Relaxed structures: TiAuAl

The crystal structure of TiAuAl was changed from F-43m to Immm or P-6m2. The composition was held, and the atoms and the lattice relaxed within each structure's symmetry.

TiAuAl (F-43m), relaxed in BEEF-vdW (VASP):
{"group": "F-43m", "cell": {"a": 6.126}, "sites": [["Al", "4b", 0, 0, 0.5], ["Au", "4c", 0.25, 0.25, 0.25], ["Ti", "4a", 0, 0, 0]]}

TiAuAl (Immm), relaxed in PBEsol (VASP):
{"group": "Immm", "cell": {"a": 4.383, "b": 5.547, "c": 7.844}, "sites": [["Al", "4j", 0, 0.5, 0.3344], ["Au", "4i", 0, 0, 0.3286], ["Ti", "4g", 0, 0.2479, 0]]}

TiAuAl (Immm), relaxed in BEEF-vdW (VASP):
{"group": "Immm", "cell": {"a": 4.453, "b": 5.63, "c": 7.958}, "sites": [["Al", "4j", 0, 0.5, 0.3365], ["Au", "4i", 0, 0, 0.3272], ["Ti", "4g", 0, 0.2464, 0]]}

TiAuAl (Immm), relaxed in rSCAN (VASP):
{"group": "Immm", "cell": {"a": 4.397, "b": 5.602, "c": 7.879}, "sites": [["Al", "4j", 0, 0.5, 0.335], ["Au", "4i", 0, 0, 0.3277], ["Ti", "4g", 0, 0.2479, 0]]}

TiAuAl (P-6m2), relaxed in BEEF-vdW (VASP):
{"group": "P-6m2", "cell": {"a": 4.42, "c": 3.004}, "sites": [["Al", "1f", "2/3", "1/3", 0.5], ["Au", "1d", "1/3", "2/3", 0.5], ["Ti", "1a", 0, 0, 0]]}

TiAuAl (P-6m2), relaxed in LDA (Quantum ESPRESSO):
{"group": "P-6m2", "cell": {"a": 4.312, "c": 2.938}, "sites": [["Al", "1f", "2/3", "1/3", 0.5], ["Au", "1d", "1/3", "2/3", 0.5], ["Ti", "1a", 0, 0, 0]]}

TiAuAl (P-6m2), relaxed in rSCAN (VASP):
{"group": "P-6m2", "cell": {"a": 4.369, "c": 2.995}, "sites": [["Al", "1f", "2/3", "1/3", 0.5], ["Au", "1d", "1/3", "2/3", 0.5], ["Ti", "1a", 0, 0, 0]]}
